Relaxed structures: GaAl7As8

In GaAl7As8, one Al atom in 14 (site 3 of 3) was replaced by Mg, Si or Pb. All runs used one cell of 32 atoms, in which the atoms and the lattice relaxed.

Mg substituting for Al (site 3 of 3) in GaAl7As8 (P-4m2), 1 in 14, relaxed in r2SCAN:
{"group": "Fmm2", "cell": {"a": 16.105, "b": 16.125, "c": 11.38}, "sites": [["Al", "4a", 0, 0, 0.2493], ["Al", "8b", 0.25, 0.25, 0.2504], ["Al", "8c", 0, 0.249, 0.248], ["Al", "16e", 0.1245, 0.1263, 0.4992], ["Al", "16e", 0.1263, 0.1245, 0.0007], ["As", "8c", 0, 0.1238, 0.1242], ["As", "8c", 0, 0.1302, 0.6201], ["As", "8d", 0.1236, 0, 0.3761], ["As", "8d", 0.1297, 0, 0.88], ["As", "16e", 0.1252, 0.2491, 0.874], ["As", "16e", 0.2491, 0.1252, 0.6262], ["Ga", "8d", 0.2491, 0, 0.2519], ["Mg", "4a", 0, 0, 0.7487]]}

Mg substituting for Al (site 3 of 3) in GaAl7As8 (P-4m2), 1 in 14, relaxed in PBEsol:
{"group": "Fmm2", "cell": {"a": 16.093, "b": 16.108, "c": 11.373}, "sites": [["Al", "4a", 0, 0, 0.2494], ["Al", "8b", 0.25, 0.25, 0.2503], ["Al", "8c", 0, 0.2489, 0.248], ["Al", "16e", 0.1246, 0.1264, 0.4991], ["Al", "16e", 0.1265, 0.1245, 0.0009], ["As", "8c", 0, 0.1237, 0.124], ["As", "8c", 0, 0.1301, 0.6201], ["As", "8d", 0.1237, 0, 0.376], ["As", "8d", 0.1297, 0, 0.8797], ["As", "16e", 0.1252, 0.249, 0.874], ["As", "16e", 0.249, 0.1251, 0.6264], ["Ga", "8d", 0.249, 0, 0.252], ["Mg", "4a", 0, 0, 0.7487]]}

Si substituting for Al (site 3 of 3) in GaAl7As8 (P-4m2), 1 in 14, spin-polarized, relaxed in r2SCAN:
{"group": "Fmm2", "cell": {"a": 16.048, "b": 16.102, "c": 11.277}, "sites": [["Al", "4a", 0, 0, 0.2503], ["Al", "8b", 0.25, 0.25, 0.2497], ["Al", "8d", 0.2499, 0, 0.2476], ["Al", "16e", 0.1235, 0.1259, 0.9992], ["Al", "16e", 0.1257, 0.1237, 0.5006], ["As", "8c", 0, 0.1228, 0.6285], ["As", "8c", 0, 0.1248, 0.1256], ["As", "8d", 0.1227, 0, 0.8719], ["As", "8d", 0.1257, 0, 0.3748], ["As", "16e", 0.125, 0.2491, 0.3763], ["As", "16e", 0.249, 0.1249, 0.1241], ["Ga", "8c", 0, 0.2494, 0.2517], ["Si", "4a", 0, 0, 0.7495]]}

Si substituting for Al (site 3 of 3) in GaAl7As8 (P-4m2), 1 in 14, spin-polarized, relaxed in PBEsol:
{"group": "Fmm2", "cell": {"a": 16.026, "b": 16.073, "c": 11.271}, "sites": [["Al", "4a", 0, 0, 0.2503], ["Al", "8b", 0.25, 0.25, 0.2498], ["Al", "8d", 0.2498, 0, 0.7473], ["Al", "16e", 0.1233, 0.1259, 0.9992], ["Al", "16e", 0.1257, 0.1235, 0.5006], ["As", "8c", 0, 0.1225, 0.6288], ["As", "8c", 0, 0.1253, 0.1261], ["As", "8d", 0.1222, 0, 0.8717], ["As", "8d", 0.1259, 0, 0.3745], ["As", "16e", 0.1249, 0.249, 0.3763], ["As", "16e", 0.249, 0.125, 0.1238], ["Ga", "8c", 0, 0.2498, 0.2521], ["Si", "4a", 0, 0, 0.7495]]}

Pb substituting for Al (site 3 of 3) in GaAl7As8 (P-4m2), 1 in 14, relaxed in r2SCAN:
{"group": "Fmm2", "cell": {"a": 16.2, "b": 16.208, "c": 11.449}, "sites": [["Al", "4a", 0, 0, 0.2504], ["Al", "8b", 0.25, 0.25, 0.2496], ["Al", "8d", 0.2463, 0, 0.2502], ["Al", "16e", 0.1266, 0.127, 0.4965], ["Al", "16e", 0.1268, 0.1267, 0.0034], ["As", "8c", 0, 0.1226, 0.1241], ["As", "8c", 0, 0.1388, 0.611], ["As", "8d", 0.1229, 0, 0.3759], ["As", "8d", 0.1394, 0, 0.8893], ["As", "16e", 0.1258, 0.2487, 0.8731], ["As", "16e", 0.2487, 0.1257, 0.6268], ["Ga", "8c", 0, 0.2462, 0.2497], ["Pb", "4a", 0, 0, 0.7504]]}

Pb substituting for Al (site 3 of 3) in GaAl7As8 (P-4m2), 1 in 14, relaxed in PBEsol:
{"group": "Fmm2", "cell": {"a": 16.182, "b": 16.195, "c": 11.435}, "sites": [["Al", "4a", 0, 0, 0.2504], ["Al", "8b", 0.25, 0.25, 0.2496], ["Al", "8d", 0.2463, 0, 0.2498], ["Al", "16e", 0.1267, 0.1268, 0.0034], ["Al", "16e", 0.1267, 0.1269, 0.4965], ["As", "8c", 0, 0.1228, 0.1243], ["As", "8c", 0, 0.1387, 0.6116], ["As", "8d", 0.123, 0, 0.376], ["As", "8d", 0.1391, 0, 0.889], ["As", "16e", 0.1256, 0.2488, 0.8731], ["As", "16e", 0.2488, 0.1257, 0.6267], ["Ga", "8c", 0, 0.2462, 0.2499], ["Pb", "4a", 0, 0, 0.7503]]}
